Relaxed structures: RuB

The crystal structure of RuB was changed from P-6m2 to I41md, Immm or P63/mmc. The composition was held, and the atoms and the lattice relaxed within each structure's symmetry.

RuB (P-6m2), relaxed in revTPSS (VASP):
{"group": "P-6m2", "cell": {"a": 2.841, "c": 2.849}, "sites": [["B", "1b", 0, 0, 0.5], ["Ru", "1e", "2/3", "1/3", 0]]}

RuB (I41md), relaxed in revTPSS (VASP):
{"group": "I4_1md", "cell": {"a": 2.831, "c": 10.007}, "sites": [["B", "4a", 0, 0, 0.5822], ["Ru", "4a", 0, 0, 0.0003]]}

RuB (Immm), relaxed in LDA (VASP):
{"group": "Immm", "cell": {"a": 2.876, "b": 4.905, "c": 5.671}, "sites": [["B", "4g", 0, 0.3174, 0], ["Ru", "4i", 0, 0, 0.2519]]}

RuB (Immm), relaxed in revTPSS (VASP):
{"group": "Immm", "cell": {"a": 2.879, "b": 4.938, "c": 5.707}, "sites": [["B", "4g", 0, 0.3165, 0], ["Ru", "4i", 0, 0, 0.252]]}

RuB (P63/mmc), relaxed in LDA (VASP):
{"group": "P6_3/mmc", "cell": {"a": 2.826, "c": 5.714}, "sites": [["B", "2c", "1/3", "2/3", 0.25], ["Ru", "2a", 0, 0, 0]]}

RuB (P63/mmc), relaxed in revTPSS (VASP):
{"group": "P6_3/mmc", "cell": {"a": 2.837, "c": 5.755}, "sites": [["B", "2c", "1/3", "2/3", 0.25], ["Ru", "2a", 0, 0, 0]]}
